Relaxed structures: MoSeTe

Sheets with different numbers of (001) layers were taken from layered MoSeTe, stacked as in the bulk. Indices refer to the conventional cell of the ordered crystal (Pm). Each sheet stands free in vacuum, and its atoms and in-plane lattice relaxed.

MoSeTe (Pm), relaxed in PBE+D3(BJ) (VASP):
{"group": "Pm", "cell": {"a": 6.077, "b": 3.351, "c": 13.152, "beta": 93.6}, "sites": [["Mo", "1a", 0.1633, 0, 0.0112], ["Mo", "1a", 0.719, 0, 0.4866], ["Mo", "1b", 0.3496, 0.5, 0.5009], ["Mo", "1b", 0.7711, 0.5, 0], ["Se", "1a", 0.0942, 0, 0.3994], ["Se", "1a", 0.4723, 0, 0.6351], ["Se", "1a", 0.5558, 0, 0.1047], ["Se", "1b", 0.3759, 0.5, 0.902], ["Te", "1a", 0.8686, 0, 0.8486], ["Te", "1b", 0.0632, 0.5, 0.1639], ["Te", "1b", 0.5887, 0.5, 0.3334], ["Te", "1b", 0.9783, 0.5, 0.6143]]}

A sheet of MoSeTe (Pm), 1 layer, relaxed in PBE+D3(BJ) (VASP):
6
Lattice="6.0204 0 0 0 3.3145 0 0 0 17.1384" pbc="T T F"
Te 5.347 0 6.464
Se 2.347 1.657 7.188
Mo 4.637 1.657 8.487
Mo 0.969 0 8.621
Se 3.26 0 9.92
Te 0.26 1.657 10.644

A sheet of MoSeTe (Pm), 2 layers, relaxed in PBE+D3(BJ) (VASP):
12
Lattice="6.06 0 0 0 3.3395 0 0 0 23.3233" pbc="T T F"
Te 5.399 0 6.441
Se 2.36 1.67 7.168
Mo 4.676 1.67 8.446
Mo 0.979 0 8.6
Se 3.285 0 9.832
Te 0.243 1.67 10.612
Te 3.286 1.67 12.891
Se 0.241 0 13.747
Mo 3.957 0 14.904
Mo 1.697 1.67 15.101
Te 5.409 1.67 16.632
Se 2.353 0 16.855
